Relaxed structures: InGa3P4

In InGa3P4, every P atom was replaced by N or Sb. Each began in the structure of InGa3P4, and the atoms and the lattice relaxed within its symmetry.

InGa3P4 (R3m), relaxed in optB86b-vdW (VASP):
{"group": "R3m", "cell": {"a": 3.944, "c": 38.813}, "sites": [["Ga", "3a", 0, 0, 0.2473], ["Ga", "3a", 0, 0, 0.5], ["Ga", "3a", 0, 0, 0.7526], ["In", "3a", 0, 0, 0.9994], ["P", "3a", 0, 0, 0.1862], ["P", "3a", 0, 0, 0.4389], ["P", "3a", 0, 0, 0.6919], ["P", "3a", 0, 0, 0.9336]]}

InGa3Sb4 (R3m), relaxed in optB86b-vdW (VASP):
{"group": "R3m", "cell": {"a": 4.433, "c": 43.47}, "sites": [["Ga", "3a", 0, 0, 0.2476], ["Ga", "3a", 0, 0, 0.4999], ["Ga", "3a", 0, 0, 0.7521], ["In", "3a", 0, 0, 0.0006], ["Sb", "3a", 0, 0, 0.0658], ["Sb", "3a", 0, 0, 0.3089], ["Sb", "3a", 0, 0, 0.5614], ["Sb", "3a", 0, 0, 0.8136]]}
